Relaxed structures: CB4Cl6O

Shear strain was applied to CB4Cl6O between [11-20] and [0001]. The strain is the decrease of the right angle between them, in hundredths of a radian. Only the atoms relaxed in the strained cells.

CB4Cl6O (R3m), +1.5% shear strain between [11-20] and [0001], relaxed in HSE06+D3 (VASP):
12
Lattice="5.629 2.5782 3.2388 0.0192 2.5365 -6.4776 -5.5906 2.4948 3.2388" pbc="T T T"
Cl 0.029 4.682 -2.953
Cl -3.792 4.925 -2.215
Cl 3.86 5.017 -2.195
B 0.043 5.828 -1.631
O 0.027 2.682 -0.007
C 0.035 3.814 -0.005
B 0.042 5.317 -0.001
B -1.368 5.825 0.817
B 1.456 5.819 0.816
Cl -2.516 4.677 1.468
Cl 2.589 4.667 1.485
Cl 0.037 4.978 4.421

CB4Cl6O (R3m), +1.5% shear strain between [11-20] and [0001], relaxed in rVV10 (our DFT code):
12
Lattice="5.4241 2.5059 3.1209 0.0185 2.4654 -6.2419 -5.3871 2.4249 3.1209" pbc="T T T"
Cl 0.027 4.511 -2.969
Cl -3.59 4.868 -2.098
Cl 3.653 4.956 -2.082
B 0.045 5.67 -1.634
O 0.015 2.512 -0.001
C 0.029 3.651 0
B 0.04 5.156 0
B -1.374 5.673 0.819
B 1.457 5.667 0.816
Cl -2.535 4.515 1.481
Cl 2.607 4.506 1.487
Cl 0.051 4.912 4.182

CB4Cl6O (R3m), +1.5% shear strain between [11-20] and [0001], relaxed in r2SCAN+D3(BJ) (our DFT code):
12
Lattice="5.4666 2.5297 3.1454 0.0186 2.4888 -6.2908 -5.4294 2.4479 3.1454" pbc="T T T"
Cl 0.029 4.567 -2.952
Cl -3.646 4.882 -2.129
Cl 3.706 4.973 -2.117
B 0.045 5.719 -1.627
O 0.019 2.578 0.001
C 0.03 3.707 0.001
B 0.04 5.206 0
B -1.367 5.723 0.815
B 1.451 5.717 0.812
Cl -2.521 4.574 1.474
Cl 2.594 4.563 1.478
Cl 0.048 4.926 4.244

CB4Cl6O (R3m), +1.5% shear strain between [11-20] and [0001], relaxed in LDA (CP2K):
12
Lattice="5.2708 2.4564 3.0327 0.018 2.4167 -6.0655 -5.2349 2.377 3.0327" pbc="T T T"
Cl 0.03 4.417 -2.926
Cl -3.48 4.789 -2.037
Cl 3.545 4.879 -2.017
B 0.046 5.559 -1.607
O 0.009 2.436 -0.001
C 0.025 3.575 -0.001
B 0.037 5.042 0
B -1.351 5.563 0.806
B 1.432 5.555 0.801
Cl -2.5 4.424 1.462
Cl 2.568 4.408 1.464
Cl 0.051 4.834 4.056

CB4Cl6O (R3m), +3% shear strain between [11-20] and [0001], relaxed in HSE06+D3 (VASP):
12
Lattice="5.6482 2.6199 3.2388 0.0384 2.5365 -6.4776 -5.5714 2.4531 3.2388" pbc="T T T"
Cl 0.056 4.68 -2.952
Cl -3.76 4.879 -2.22
Cl 3.892 5.065 -2.19
B 0.087 5.827 -1.632
O 0.05 2.682 -0.005
C 0.067 3.814 -0.004
B 0.084 5.317 -0.001
B -1.324 5.83 0.817
B 1.499 5.815 0.816
Cl -2.48 4.685 1.462
Cl 2.626 4.66 1.489
Cl 0.083 4.976 4.419

CB4Cl6O (R3m), +3% shear strain between [11-20] and [0001], relaxed in rVV10 (our DFT code):
12
Lattice="5.4426 2.5465 3.1209 0.037 2.4654 -6.2419 -5.3686 2.3843 3.1209" pbc="T T T"
Cl 0.056 4.513 -2.97
Cl -3.559 4.822 -2.106
Cl 3.686 5 -2.069
B 0.09 5.672 -1.635
O 0.03 2.512 -0.003
C 0.058 3.651 -0.002
B 0.079 5.156 -0.001
B -1.331 5.675 0.821
B 1.498 5.664 0.814
Cl -2.498 4.52 1.478
Cl 2.64 4.499 1.491
Cl 0.1 4.913 4.182

CB4Cl6O (R3m), +3% shear strain between [11-20] and [0001], relaxed in LDA (CP2K):
12
Lattice="5.2888 2.4962 3.0327 0.0359 2.4167 -6.0655 -5.2169 2.3372 3.0327" pbc="T T T"
Cl 0.064 4.42 -2.928
Cl -3.447 4.742 -2.046
Cl 3.579 4.923 -2.002
B 0.091 5.561 -1.608
O 0.017 2.436 -0.004
C 0.049 3.575 -0.003
B 0.075 5.042 -0.002
B 1.472 5.549 0.798
B -1.309 5.567 0.81
Cl -2.465 4.43 1.461
Cl 2.598 4.398 1.467
Cl 0.101 4.836 4.056

CB4Cl6O (R3m), +4.5% shear strain between [11-20] and [0001], relaxed in HSE06+D3 (VASP):
12
Lattice="5.6673 2.6616 3.2388 0.0576 2.5365 -6.4776 -5.5522 2.4114 3.2388" pbc="T T T"
Cl 0.082 4.683 -2.954
Cl -3.729 4.831 -2.223
Cl 3.925 5.109 -2.181
B 0.131 5.828 -1.632
O 0.076 2.683 -0.009
C 0.102 3.814 -0.006
B 0.127 5.317 -0.002
B -1.28 5.833 0.818
B 1.542 5.811 0.816
Cl -2.441 4.689 1.456
Cl 2.662 4.653 1.496
Cl 0.125 4.978 4.42

CB4Cl6O (R3m), +4.5% shear strain between [11-20] and [0001], relaxed in rVV10 (our DFT code):
12
Lattice="5.4611 2.587 3.1209 0.0555 2.4654 -6.2419 -5.3501 2.3438 3.1209" pbc="T T T"
Cl 0.085 4.518 -2.972
Cl -3.528 4.776 -2.111
Cl 3.72 5.043 -2.055
B 0.135 5.674 -1.636
O 0.045 2.513 -0.008
C 0.086 3.651 -0.006
B 0.119 5.156 -0.003
B -1.288 5.678 0.824
B 1.538 5.66 0.813
Cl -2.461 4.523 1.475
Cl 2.673 4.492 1.496
Cl 0.15 4.915 4.183

CB4Cl6O (R3m), +4.5% shear strain between [11-20] and [0001], relaxed in r2SCAN+D3(BJ) (our DFT code):
12
Lattice="5.5039 2.6116 3.1454 0.0559 2.4888 -6.2908 -5.3921 2.366 3.1454" pbc="T T T"
Cl 0.089 4.573 -2.956
Cl -3.584 4.79 -2.139
Cl 3.771 5.061 -2.093
B 0.134 5.722 -1.628
O 0.054 2.579 -0.006
C 0.089 3.707 -0.004
B 0.12 5.206 -0.002
B -1.282 5.729 0.819
B 1.533 5.708 0.81
Cl 2.663 4.549 1.486
Cl -2.446 4.583 1.469
Cl 0.142 4.928 4.245

CB4Cl6O (R3m), +4.5% shear strain between [11-20] and [0001], relaxed in LDA (CP2K):
12
Lattice="5.3067 2.5359 3.0327 0.0539 2.4167 -6.0655 -5.1989 2.2975 3.0327" pbc="T T T"
Cl 0.097 4.425 -2.932
Cl -3.415 4.694 -2.052
Cl 3.614 4.966 -1.985
B 0.137 5.564 -1.609
O 0.024 2.438 -0.01
C 0.073 3.576 -0.008
B 0.112 5.042 -0.004
B 1.511 5.543 0.796
B -1.267 5.57 0.814
Cl -2.429 4.436 1.461
Cl 2.628 4.387 1.471
Cl 0.152 4.838 4.057
